Triclinic Hf4S4TeSe3 from first principles

Hf4S4TeSe3 was modelled from SnSSe (C2/m; itself made from SnSe2 by substitution) by replacing Sn by Hf, then replacing 25% of the Se by Te in an ordered pattern.

We optimised the atoms and lattice with plane-wave r2SCAN+D3(BJ) in VASP. For comparison we relaxed it with PBE+D3(BJ) (VASP).

Computing times, on virtual CPUs of a shared server
Method | k-points | One run
r2SCAN+D3(BJ) (VASP) | 6×6×5 | 3.8 min on 16 CPUs
PBE+D3(BJ) (VASP) | 6×6×5 | 3.2 min on 8 CPUs
One run is the wall time to compute the 12-atom cell from scratch, at fixed geometry with those k-points, plus any analysis of its bands, orbitals and charges, which differs between methods.

Spin-orbit coupling is left out of the properties listed below, though the crystal holds Te. The formation energy's elemental references include the S8 molecule.

data_Hf4S4TeSe3
_symmetry_space_group_name_H-M 'P1'
_symmetry_Int_Tables_number 1
_cell_length_a 7.163
_cell_length_b 7.333
_cell_length_c 7.406
_cell_angle_alpha 105.83
_cell_angle_beta 103.64
_cell_angle_gamma 118.57
loop_
_atom_site_label
_atom_site_fract_x
_atom_site_fract_y
_atom_site_fract_z
S1 0.3034 0.0282 0.8348
S2 0.7992 0.5284 0.3343
S3 0.6954 0.975 0.1653
S4 0.1952 0.476 0.6651
Te1 0.7357 0.9419 0.6618
Se1 0.2138 0.4639 0.1626
Se2 0.2837 0.0403 0.3382
Se3 0.7829 0.5374 0.8376
Hf1 0.2414 0.7473 0.5007
Hf2 0.7468 0.2512 0.0062
Hf3 0.7508 0.2572 0.4958
Hf4 0.2518 0.7532 0.9977

Its r2SCAN+D3(BJ) energy of mixing from HfSSe and HfSTe in the C2/m structure is +6 meV/atom.

Property | Method and value
Band gap (eV) | r2SCAN+D3(BJ) gives 0.72, PBE+D3(BJ) gives 0.25
Formation energy (eV/atom) | r2SCAN+D3(BJ) gives −1.652, PBE+D3(BJ) gives −1.446
Volume per atom (Å³) | r2SCAN+D3(BJ) gives 24.68, PBE+D3(BJ) gives 23.76
Harmonic-mean hole mass (m_e) | r2SCAN+D3(BJ) gives 0.30

In r2SCAN+D3(BJ) the gap is direct in this ordered cell; the valence edge is mainly Se p, Te p and S p; the conduction edge is mainly Hf d.